Relaxed structures: MoRu5

Biaxial strain was applied to MoRu5 in the (001) plane. Positive strain is tensile. The atoms and the rest of the lattice relaxed, so that the only stress is the imposed one.

MoRu5 (Cmmm), -2% biaxial strain in the (001) plane, relaxed in r2SCAN (VASP):
{"group": "Cmmm", "cell": {"a": 3.736, "b": 11.283, "c": 3.896}, "sites": [["Mo", "2a", 0, 0, 0], ["Ru", "2c", 0, 0.5, 0.5], ["Ru", "4i", 0, 0.3316, 0], ["Ru", "4j", 0, 0.1686, 0.5]]}

MoRu5 (Cmmm), -2% biaxial strain in the (001) plane, relaxed in PBEsol (GPAW):
{"group": "Cmmm", "cell": {"a": 3.713, "b": 11.197, "c": 3.87}, "sites": [["Mo", "2a", 0, 0, 0], ["Ru", "2c", 0, 0.5, 0.5], ["Ru", "4i", 0, 0.3317, 0], ["Ru", "4j", 0, 0.1684, 0.5]]}

MoRu5 (Cmmm), -1% biaxial strain in the (001) plane, relaxed in r2SCAN (VASP):
{"group": "Cmmm", "cell": {"a": 3.774, "b": 11.398, "c": 3.853}, "sites": [["Mo", "2a", 0, 0, 0], ["Ru", "2c", 0, 0.5, 0.5], ["Ru", "4i", 0, 0.3312, 0], ["Ru", "4j", 0, 0.1684, 0.5]]}

MoRu5 (Cmmm), -1% biaxial strain in the (001) plane, relaxed in PBEsol (GPAW):
{"group": "Cmmm", "cell": {"a": 3.751, "b": 11.311, "c": 3.829}, "sites": [["Mo", "2a", 0, 0, 0], ["Ru", "2c", 0, 0.5, 0.5], ["Ru", "4i", 0, 0.3314, 0], ["Ru", "4j", 0, 0.1683, 0.5]]}

MoRu5 (Cmmm), +1% biaxial strain in the (001) plane, relaxed in r2SCAN (VASP):
{"group": "Cmmm", "cell": {"a": 3.85, "b": 11.629, "c": 3.769}, "sites": [["Mo", "2a", 0, 0, 0], ["Ru", "2c", 0, 0.5, 0.5], ["Ru", "4i", 0, 0.3304, 0], ["Ru", "4j", 0, 0.1681, 0.5]]}

MoRu5 (Cmmm), +1% biaxial strain in the (001) plane, relaxed in PBEsol (GPAW):
{"group": "Cmmm", "cell": {"a": 3.827, "b": 11.54, "c": 3.748}, "sites": [["Mo", "2a", 0, 0, 0], ["Ru", "2c", 0, 0.5, 0.5], ["Ru", "4i", 0, 0.3308, 0], ["Ru", "4j", 0, 0.1681, 0.5]]}

MoRu5 (Cmmm), +2% biaxial strain in the (001) plane, relaxed in r2SCAN (VASP):
{"group": "Cmmm", "cell": {"a": 3.888, "b": 11.744, "c": 3.731}, "sites": [["Mo", "2a", 0, 0, 0], ["Ru", "2c", 0, 0.5, 0.5], ["Ru", "4i", 0, 0.33, 0], ["Ru", "4j", 0, 0.1679, 0.5]]}

MoRu5 (Cmmm), +2% biaxial strain in the (001) plane, relaxed in PBEsol (GPAW):
{"group": "Cmmm", "cell": {"a": 3.865, "b": 11.654, "c": 3.711}, "sites": [["Mo", "2a", 0, 0, 0], ["Ru", "2c", 0, 0.5, 0.5], ["Ru", "4i", 0, 0.3304, 0], ["Ru", "4j", 0, 0.168, 0.5]]}

MoRu5 (Cmmm), +2% biaxial strain in the (001) plane, other dimensions held, relaxed in r2SCAN (VASP):
{"group": "Cmmm", "cell": {"a": 3.888, "b": 11.744, "c": 3.809}, "sites": [["Mo", "2a", 0, 0, 0], ["Ru", "2c", 0, 0.5, 0.5], ["Ru", "4i", 0, 0.3303, 0], ["Ru", "4j", 0, 0.1683, 0.5]]}

MoRu5 (Cmmm), +2% biaxial strain in the (001) plane, other dimensions held, relaxed in PBEsol (GPAW):
{"group": "Cmmm", "cell": {"a": 3.865, "b": 11.654, "c": 3.787}, "sites": [["Mo", "2a", 0, 0, 0], ["Ru", "2c", 0, 0.5, 0.5], ["Ru", "4i", 0, 0.3307, 0], ["Ru", "4j", 0, 0.1683, 0.5]]}
